Relaxed structures: CaPb2

Biaxial strain was applied to CaPb2 in the (0001) plane. Positive strain is tensile. The atoms and the rest of the lattice relaxed, so that the only stress is the imposed one.

CaPb2 (P63/mmc), unstable to distortion according to a learned potential, relaxed in revPBE (VASP):
{"group": "P6_3/mmc", "cell": {"a": 5.568, "c": 7.625}, "sites": [["Ca", "2b", 0, 0, 0.25], ["Pb", "4f", "1/3", "2/3", 0.5315]]}

CaPb2 (P63/mmc), unstable to distortion according to a learned potential, relaxed in r2SCAN+SOC (our DFT code):
{"group": "P6_3/mmc", "cell": {"a": 5.456, "c": 7.477}, "sites": [["Ca", "2b", 0, 0, 0.25], ["Pb", "4f", "1/3", "2/3", 0.5335]]}

CaPb2 (P63/mmc), -1% biaxial strain in the (0001) plane, relaxed in r2SCAN (our DFT code):
{"group": "P6_3/mmc", "cell": {"a": 5.415, "c": 7.516}, "sites": [["Ca", "2b", 0, 0, 0.25], ["Pb", "4f", "1/3", "2/3", 0.534]]}

CaPb2 (P63/mmc), -1% biaxial strain in the (0001) plane, relaxed in PBEsol (our DFT code):
{"group": "P6_3/mmc", "cell": {"a": 5.378, "c": 7.304}, "sites": [["Ca", "2b", 0, 0, 0.25], ["Pb", "4f", "1/3", "2/3", 0.5266]]}

CaPb2 (P63/mmc), -1% biaxial strain in the (0001) plane, relaxed in revPBE (VASP):
{"group": "P6_3/mmc", "cell": {"a": 5.513, "c": 7.68}, "sites": [["Ca", "2b", 0, 0, 0.25], ["Pb", "4f", "1/3", "2/3", 0.5333]]}

CaPb2 (P63/mmc), -1% biaxial strain in the (0001) plane, relaxed in r2SCAN+SOC (our DFT code):
{"group": "P6_3/mmc", "cell": {"a": 5.402, "c": 7.545}, "sites": [["Ca", "2b", 0, 0, 0.25], ["Pb", "4f", "1/3", "2/3", 0.5354]]}

CaPb2 (P63/mmc), -1% biaxial strain in the (0001) plane, relaxed in LDA (CP2K):
{"group": "P6_3/mmc", "cell": {"a": 5.282, "c": 7.118}, "sites": [["Ca", "2b", 0, 0, 0.25], ["Pb", "4f", "1/3", "2/3", 0.5243]]}

CaPb2 (P63/mmc), -2% biaxial strain in the (0001) plane, relaxed in r2SCAN (our DFT code):
{"group": "P6_3/mmc", "cell": {"a": 5.36, "c": 7.595}, "sites": [["Ca", "2b", 0, 0, 0.25], ["Pb", "4f", "1/3", "2/3", 0.5362]]}

CaPb2 (P63/mmc), -2% biaxial strain in the (0001) plane, relaxed in PBEsol (our DFT code):
{"group": "P6_3/mmc", "cell": {"a": 5.324, "c": 7.398}, "sites": [["Ca", "2b", 0, 0, 0.25], ["Pb", "4f", "1/3", "2/3", 0.5299]]}

CaPb2 (P63/mmc), -2% biaxial strain in the (0001) plane, relaxed in revPBE (VASP):
{"group": "P6_3/mmc", "cell": {"a": 5.457, "c": 7.815}, "sites": [["Ca", "2b", 0, 0, 0.25], ["Pb", "4f", "1/3", "2/3", 0.5373]]}

CaPb2 (P63/mmc), -2% biaxial strain in the (0001) plane, relaxed in r2SCAN+SOC (our DFT code):
{"group": "P6_3/mmc", "cell": {"a": 5.348, "c": 7.687}, "sites": [["Ca", "2b", 0, 0, 0.25], ["Pb", "4f", "1/3", "2/3", 0.5389]]}

CaPb2 (P63/mmc), -2% biaxial strain in the (0001) plane, relaxed in LDA (CP2K):
{"group": "P6_3/mmc", "cell": {"a": 5.229, "c": 7.203}, "sites": [["Ca", "2b", 0, 0, 0.25], ["Pb", "4f", "1/3", "2/3", 0.5268]]}

CaPb2 (P63/mmc), -3% biaxial strain in the (0001) plane, relaxed in r2SCAN (our DFT code):
{"group": "P6_3/mmc", "cell": {"a": 5.305, "c": 8.074}, "sites": [["Ca", "2b", 0, 0, 0.25], ["Pb", "4f", "1/3", "2/3", 0.5477]]}

CaPb2 (P63/mmc), -3% biaxial strain in the (0001) plane, relaxed in PBEsol (our DFT code):
{"group": "P6_3/mmc", "cell": {"a": 5.27, "c": 7.561}, "sites": [["Ca", "2b", 0, 0, 0.25], ["Pb", "4f", "1/3", "2/3", 0.5336]]}

CaPb2 (P63/mmc), -3% biaxial strain in the (0001) plane, relaxed in revPBE (VASP):
{"group": "P6_3/mmc", "cell": {"a": 5.401, "c": 8.2}, "sites": [["Ca", "2b", 0, 0, 0.25], ["Pb", "4f", "1/3", "2/3", 0.5467]]}

CaPb2 (P63/mmc), -3% biaxial strain in the (0001) plane, relaxed in r2SCAN+SOC (our DFT code):
{"group": "P6_3/mmc", "cell": {"a": 5.293, "c": 8.058}, "sites": [["Ca", "2b", 0, 0, 0.25], ["Pb", "4f", "1/3", "2/3", 0.5474]]}

CaPb2 (P63/mmc), -3% biaxial strain in the (0001) plane, relaxed in LDA (CP2K):
{"group": "P6_3/mmc", "cell": {"a": 5.175, "c": 7.432}, "sites": [["Ca", "2b", 0, 0, 0.25], ["Pb", "4f", "1/3", "2/3", 0.532]]}

CaPb2 (P63/mmc), -3% biaxial strain in the (0001) plane, other dimensions held, relaxed in r2SCAN (our DFT code):
{"group": "P6_3/mmc", "cell": {"a": 5.305, "c": 7.466}, "sites": [["Ca", "2b", 0, 0, 0.25], ["Pb", "4f", "1/3", "2/3", 0.5334]]}

CaPb2 (P63/mmc), -3% biaxial strain in the (0001) plane, other dimensions held, relaxed in PBEsol (our DFT code):
{"group": "P6_3/mmc", "cell": {"a": 5.27, "c": 7.25}, "sites": [["Ca", "2b", 0, 0, 0.25], ["Pb", "4f", "1/3", "2/3", 0.5239]]}

CaPb2 (P63/mmc), -3% biaxial strain in the (0001) plane, other dimensions held, relaxed in revPBE (VASP):
{"group": "P6_3/mmc", "cell": {"a": 5.401, "c": 7.624}, "sites": [["Ca", "2b", 0, 0, 0.25], ["Pb", "4f", "1/3", "2/3", 0.5331]]}

CaPb2 (P63/mmc), -3% biaxial strain in the (0001) plane, other dimensions held, relaxed in r2SCAN+SOC (our DFT code):
{"group": "P6_3/mmc", "cell": {"a": 5.293, "c": 7.475}, "sites": [["Ca", "2b", 0, 0, 0.25], ["Pb", "4f", "1/3", "2/3", 0.5335]]}

CaPb2 (P63/mmc), -3% biaxial strain in the (0001) plane, other dimensions held, relaxed in LDA (CP2K):
{"group": "P6_3/mmc", "cell": {"a": 5.175, "c": 7.089}, "sites": [["Ca", "2b", 0, 0, 0.25], ["Pb", "4f", "1/3", "2/3", 0.5119]]}
